Computed properties of Ba3Se2Te (P-3m1)

This crystal was modelled from Sr3Se2Te (P-3m1) by replacing Sr by Ba.

How was it computed?
VASP relaxed the cell in r2SCAN, with PBE PAW potentials (Se, Te, Ba_sv_GW), a 520 eV cutoff, Gaussian smearing of 0.02 eV. That geometry also served for the hybrid HSE06 (VASP).

Computing times, on virtual CPUs of a shared Intel Xeon server
Method | k-points | One run
r2SCAN (VASP) | 6×6×2 | not given
GLLB-SC (GPAW) | 6×6×2 | 88 s on 2 CPUs
HSE06 (VASP) | 4×4×1 | not given
DD-RSH-CAM (VASP) | 4×4×1 | not given
One run is the wall time to compute the 6-atom cell from scratch, at fixed geometry with those k-points, plus any analysis of its bands, orbitals and charges, which differs between methods. One run of DD-RSH-CAM (VASP) leaves out the run for its permittivity.

Spin-orbit coupling is left out of the gap, though the crystal holds Te. A mobility here is the drift mobility that phonons alone allow, with no impurities, defects or alloy disorder; a Hall mobility can be 0.6 to 2 times that. It is from the Boltzmann equation at the r2SCAN geometry, with bands fitted to a separate HSE06 run and spin–orbit coupling added. The phonons and couplings are PBEsol's, as the program for them takes no meta-GGA. The phonons are adjusted to match the speeds of sound and zone-centre vibrations of r2SCAN (VASP), and PBEsol's permittivity is lowered by a rule tuned to measured ones. In tests with r2SCAN the mobility was 0.7 to 1.2 times the highest measured one for the purest crystals (Si, Ge, GaAs and InP). Across 33 crystals this ratio was typically 1.3, as it was with PBEsol, and between 0.8 and 5 in four cases out of five. A change of under about 10% can be numerical.

Where are the atoms?
The crystal is trigonal (P-3m1). Its primitive cell in JSON:
{"lattice_angstrom": [[4.7912, 0.0, 0.0], [-2.3956, 4.1493, 0.0], [0.0, 0.0, 11.7686]], "species": ["Se", "Se", "Ba", "Ba", "Ba", "Te"], "fractional": [[0.3333, 0.6667, 0.8399], [0.6667, 0.3333, 0.1601], [0.0, 0.0, 0.0], [0.3333, 0.6667, 0.3201], [0.6667, 0.3333, 0.6799], [0.0, 0.0, 0.5]]}

What is known of its stability?
At 0 K, r2SCAN finds no imaginary vibration at the zone centre.

What does the calculation predict?
Property | Method and value
Band gap (eV) | r2SCAN gives 2.06, HSE06 gives 2.46
Formation energy (eV/atom) | r2SCAN gives −2.289
Volume per atom (Å³) | r2SCAN gives 38.99
Electron mobility at 300 K (mean over directions), in cm²/(V s) | r2SCAN gives 42.2

In r2SCAN the gap is indirect; the valence edge is mainly Te p and Se p; the conduction edge is mainly Ba d. GLLB-SC in the program GPAW disagrees on the band gap, giving 3.49 eV. PBEsol+D3 in the program GPAW disagrees on the band gap, giving 1.43 eV.